Relaxed structures: Rb2PtSe2

Biaxial strain was applied to Rb2PtSe2 in the (100) plane. Positive strain is tensile. The atoms and the rest of the lattice relaxed, so that the only stress is the imposed one.

Rb2PtSe2 (Immm), relaxed in SOGGA (VASP):
{"group": "Immm", "cell": {"a": 3.777, "b": 7.445, "c": 10.073}, "sites": [["Pt", "2b", 0, 0.5, 0.5], ["Rb", "4i", 0, 0, 0.3021], ["Se", "4g", 0, 0.2141, 0]]}

Rb2PtSe2 (Immm), relaxed in HSE06 (our DFT code):
{"group": "Immm", "cell": {"a": 3.793, "b": 7.669, "c": 10.237}, "sites": [["Pt", "2b", 0, 0.5, 0.5], ["Rb", "4i", 0, 0, 0.3035], ["Se", "4g", 0, 0.2101, 0]]}

Rb2PtSe2 (Immm), relaxed in B3LYP (our DFT code):
{"group": "Immm", "cell": {"a": 3.854, "b": 7.828, "c": 10.399}, "sites": [["Pt", "2b", 0, 0.5, 0.5], ["Rb", "4i", 0, 0, 0.3034], ["Se", "4g", 0, 0.2101, 0]]}

Rb2PtSe2 (Immm), +1.2% biaxial strain in the (100) plane, relaxed in r2SCAN (our DFT code):
{"group": "Immm", "cell": {"a": 3.781, "b": 7.731, "c": 10.298}, "sites": [["Pt", "2b", 0, 0.5, 0.5], ["Rb", "4i", 0, 0, 0.302], ["Se", "4g", 0, 0.2111, 0]]}

Rb2PtSe2 (Immm), +1.2% biaxial strain in the (100) plane, relaxed in PBEsol (our DFT code):
{"group": "Immm", "cell": {"a": 3.772, "b": 7.571, "c": 10.215}, "sites": [["Pt", "2b", 0, 0.5, 0.5], ["Rb", "4i", 0, 0, 0.3015], ["Se", "4g", 0, 0.2126, 0]]}

Rb2PtSe2 (Immm), +1.2% biaxial strain in the (100) plane, relaxed in SOGGA (VASP):
{"group": "Immm", "cell": {"a": 3.762, "b": 7.536, "c": 10.19}, "sites": [["Pt", "2b", 0, 0.5, 0.5], ["Rb", "4i", 0, 0, 0.3013], ["Se", "4g", 0, 0.2126, 0]]}

Rb2PtSe2 (Immm), +1.2% biaxial strain in the (100) plane, relaxed in HSE06 (our DFT code):
{"group": "Immm", "cell": {"a": 3.781, "b": 7.755, "c": 10.356}, "sites": [["Pt", "2b", 0, 0.5, 0.5], ["Rb", "4i", 0, 0, 0.3028], ["Se", "4g", 0, 0.2087, 0]]}

Rb2PtSe2 (Immm), +1.2% biaxial strain in the (100) plane, relaxed in B3LYP (our DFT code):
{"group": "Immm", "cell": {"a": 3.843, "b": 7.92, "c": 10.525}, "sites": [["Pt", "2b", 0, 0.5, 0.5], ["Rb", "4i", 0, 0, 0.3026], ["Se", "4g", 0, 0.2086, 0]]}

Rb2PtSe2 (Immm), +2.4% biaxial strain in the (100) plane, relaxed in r2SCAN (our DFT code):
{"group": "Immm", "cell": {"a": 3.768, "b": 7.823, "c": 10.42}, "sites": [["Pt", "2b", 0, 0.5, 0.5], ["Rb", "4i", 0, 0, 0.3011], ["Se", "4g", 0, 0.2097, 0]]}

Rb2PtSe2 (Immm), +2.4% biaxial strain in the (100) plane, relaxed in PBEsol (our DFT code):
{"group": "Immm", "cell": {"a": 3.758, "b": 7.661, "c": 10.337}, "sites": [["Pt", "2b", 0, 0.5, 0.5], ["Rb", "4i", 0, 0, 0.3006], ["Se", "4g", 0, 0.2111, 0]]}

Rb2PtSe2 (Immm), +2.4% biaxial strain in the (100) plane, relaxed in SOGGA (VASP):
{"group": "Immm", "cell": {"a": 3.748, "b": 7.625, "c": 10.311}, "sites": [["Pt", "2b", 0, 0.5, 0.5], ["Rb", "4i", 0, 0, 0.3003], ["Se", "4g", 0, 0.2111, 0]]}

Rb2PtSe2 (Immm), +2.4% biaxial strain in the (100) plane, relaxed in HSE06 (our DFT code):
{"group": "Immm", "cell": {"a": 3.77, "b": 7.847, "c": 10.479}, "sites": [["Pt", "2b", 0, 0.5, 0.5], ["Rb", "4i", 0, 0, 0.3019], ["Se", "4g", 0, 0.2072, 0]]}

Rb2PtSe2 (Immm), +2.4% biaxial strain in the (100) plane, relaxed in B3LYP (our DFT code):
{"group": "Immm", "cell": {"a": 3.832, "b": 8.014, "c": 10.65}, "sites": [["Pt", "2b", 0, 0.5, 0.5], ["Rb", "4i", 0, 0, 0.3017], ["Se", "4g", 0, 0.207, 0]]}

Rb2PtSe2 (Immm), +3.6% biaxial strain in the (100) plane, relaxed in r2SCAN (our DFT code):
{"group": "Immm", "cell": {"a": 3.756, "b": 7.915, "c": 10.543}, "sites": [["Pt", "2b", 0, 0.5, 0.5], ["Rb", "4i", 0, 0, 0.3002], ["Se", "4g", 0, 0.2081, 0]]}

Rb2PtSe2 (Immm), +3.6% biaxial strain in the (100) plane, relaxed in PBEsol (our DFT code):
{"group": "Immm", "cell": {"a": 3.746, "b": 7.751, "c": 10.458}, "sites": [["Pt", "2b", 0, 0.5, 0.5], ["Rb", "4i", 0, 0, 0.2996], ["Se", "4g", 0, 0.2096, 0]]}

Rb2PtSe2 (Immm), +3.6% biaxial strain in the (100) plane, relaxed in SOGGA (VASP):
{"group": "Immm", "cell": {"a": 3.736, "b": 7.715, "c": 10.432}, "sites": [["Pt", "2b", 0, 0.5, 0.5], ["Rb", "4i", 0, 0, 0.2993], ["Se", "4g", 0, 0.2096, 0]]}

Rb2PtSe2 (Immm), +3.6% biaxial strain in the (100) plane, relaxed in HSE06 (our DFT code):
{"group": "Immm", "cell": {"a": 3.76, "b": 7.939, "c": 10.602}, "sites": [["Pt", "2b", 0, 0.5, 0.5], ["Rb", "4i", 0, 0, 0.301], ["Se", "4g", 0, 0.2056, 0]]}

Rb2PtSe2 (Immm), +3.6% biaxial strain in the (100) plane, relaxed in B3LYP (our DFT code):
{"group": "Immm", "cell": {"a": 3.824, "b": 8.108, "c": 10.775}, "sites": [["Pt", "2b", 0, 0.5, 0.5], ["Rb", "4i", 0, 0, 0.3008], ["Se", "4g", 0, 0.2053, 0]]}

Rb2PtSe2 (Immm), +3.6% biaxial strain in the (100) plane, other dimensions held, relaxed in r2SCAN (our DFT code):
{"group": "Immm", "cell": {"a": 3.795, "b": 7.915, "c": 10.543}, "sites": [["Pt", "2b", 0, 0.5, 0.5], ["Rb", "4i", 0, 0, 0.3007], ["Se", "4g", 0, 0.2068, 0]]}

Rb2PtSe2 (Immm), +3.6% biaxial strain in the (100) plane, other dimensions held, relaxed in PBEsol (our DFT code):
{"group": "Immm", "cell": {"a": 3.786, "b": 7.751, "c": 10.458}, "sites": [["Pt", "2b", 0, 0.5, 0.5], ["Rb", "4i", 0, 0, 0.3002], ["Se", "4g", 0, 0.208, 0]]}

Rb2PtSe2 (Immm), +3.6% biaxial strain in the (100) plane, other dimensions held, relaxed in SOGGA (VASP):
{"group": "Immm", "cell": {"a": 3.777, "b": 7.715, "c": 10.432}, "sites": [["Pt", "2b", 0, 0.5, 0.5], ["Rb", "4i", 0, 0, 0.2999], ["Se", "4g", 0, 0.208, 0]]}

Rb2PtSe2 (Immm), +3.6% biaxial strain in the (100) plane, other dimensions held, relaxed in HSE06 (our DFT code):
{"group": "Immm", "cell": {"a": 3.793, "b": 7.939, "c": 10.602}, "sites": [["Pt", "2b", 0, 0.5, 0.5], ["Rb", "4i", 0, 0, 0.3013], ["Se", "4g", 0, 0.2044, 0]]}

Rb2PtSe2 (Immm), +3.6% biaxial strain in the (100) plane, other dimensions held, relaxed in B3LYP (our DFT code):
{"group": "Immm", "cell": {"a": 3.855, "b": 8.108, "c": 10.775}, "sites": [["Pt", "2b", 0, 0.5, 0.5], ["Rb", "4i", 0, 0, 0.301], ["Se", "4g", 0, 0.2043, 0]]}
